Relaxed structures: Cd3HgTe4

The amount of Bi in Cd3HgTe4 was varied, by putting it in place of one Hg atom (site 1 of 2) in cells of 48 and 32 atoms. In each cell the atoms and the lattice relaxed.

Cd3HgTe4 (P3m1), relaxed in PBEsol (VASP):
{"group": "P3m1", "cell": {"a": 4.591, "c": 30.1}, "sites": [["Cd", "1b", "1/3", "2/3", 0.0001], ["Cd", "1b", "1/3", "2/3", 0.2499], ["Cd", "1b", "1/3", "2/3", 0.7503], ["Cd", "1c", "2/3", "1/3", 0.125], ["Cd", "1c", "2/3", "1/3", 0.3746], ["Cd", "1c", "2/3", "1/3", 0.8753], ["Hg", "1b", "1/3", "2/3", 0.4999], ["Hg", "1c", "2/3", "1/3", 0.6253], ["Te", "1b", "1/3", "2/3", 0.0937], ["Te", "1b", "1/3", "2/3", 0.3434], ["Te", "1b", "1/3", "2/3", 0.5936], ["Te", "1b", "1/3", "2/3", 0.844], ["Te", "1c", "2/3", "1/3", 0.2186], ["Te", "1c", "2/3", "1/3", 0.4683], ["Te", "1c", "2/3", "1/3", 0.7192], ["Te", "1c", "2/3", "1/3", 0.9688]]}

Bi substituting for Hg (site 1 of 2) in Cd3HgTe4 (P3m1), 16.7% Bi, spin-polarized, relaxed in PBEsol (VASP):
{"group": "P31m", "cell": {"a": 7.995, "c": 30.231}, "sites": [["Bi", "1a", 0, 0, 0.5012], ["Cd", "1a", 0, 0, 0.0002], ["Cd", "1a", 0, 0, 0.2489], ["Cd", "1a", 0, 0, 0.7518], ["Cd", "2b", "1/3", "2/3", 0.0002], ["Cd", "2b", "1/3", "2/3", 0.2475], ["Cd", "2b", "1/3", "2/3", 0.7532], ["Cd", "3c", 0, 0.6649, 0.6293], ["Cd", "3c", 0, 0.6669, 0.8765], ["Cd", "3c", 0, 0.6676, 0.124], ["Hg", "2b", "1/3", "2/3", 0.4961], ["Hg", "3c", 0, 0.6622, 0.3717], ["Te", "1a", 0, 0, 0.1554], ["Te", "1a", 0, 0, 0.399], ["Te", "1a", 0, 0, 0.6578], ["Te", "1a", 0, 0, 0.9069], ["Te", "2b", "1/3", "2/3", 0.1544], ["Te", "2b", "1/3", "2/3", 0.4036], ["Te", "2b", "1/3", "2/3", 0.6594], ["Te", "2b", "1/3", "2/3", 0.9068], ["Te", "3c", 0, 0.6456, 0.5353], ["Te", "3c", 0, 0.6655, 0.2784], ["Te", "3c", 0, 0.6668, 0.0307], ["Te", "3c", 0, 0.6675, 0.7828]]}

Bi substituting for Hg (site 1 of 2) in Cd3HgTe4 (P3m1), 25% Bi, relaxed in PBEsol (VASP):
32
Lattice="4.6003 0 0 -2.3001 3.984 0 0 0 61.0687" pbc="T T T"
Te 0 2.656 2.595
Cd 2.3 1.328 3.515
Te 2.3 1.328 6.346
Cd 0 2.656 7.265
Te 0 2.656 10.105
Cd 2.3 1.328 11.008
Te 2.3 1.328 13.878
Bi 0 2.656 15.393
Te 0 2.656 18.469
Hg 2.3 1.328 19.501
Te 2.3 1.328 22.326
Cd 0 2.656 23.273
Te 0 2.656 26.086
Cd 2.3 1.328 27.029
Te 2.3 1.328 29.842
Cd 0 2.656 30.784
Te 0 2.656 33.597
Cd 2.3 1.328 34.537
Te 2.3 1.328 37.35
Cd 0 2.656 38.288
Te 0 2.656 41.103
Cd 2.3 1.328 42.039
Te 2.3 1.328 44.857
Hg 0 2.656 45.8
Te 0 2.656 48.627
Hg 2.3 1.328 49.566
Te 2.3 1.328 52.404
Cd 0 2.656 53.329
Te 0 2.656 56.159
Cd 2.3 1.328 57.082
Te 2.3 1.328 59.912
Cd 0 2.656 60.833
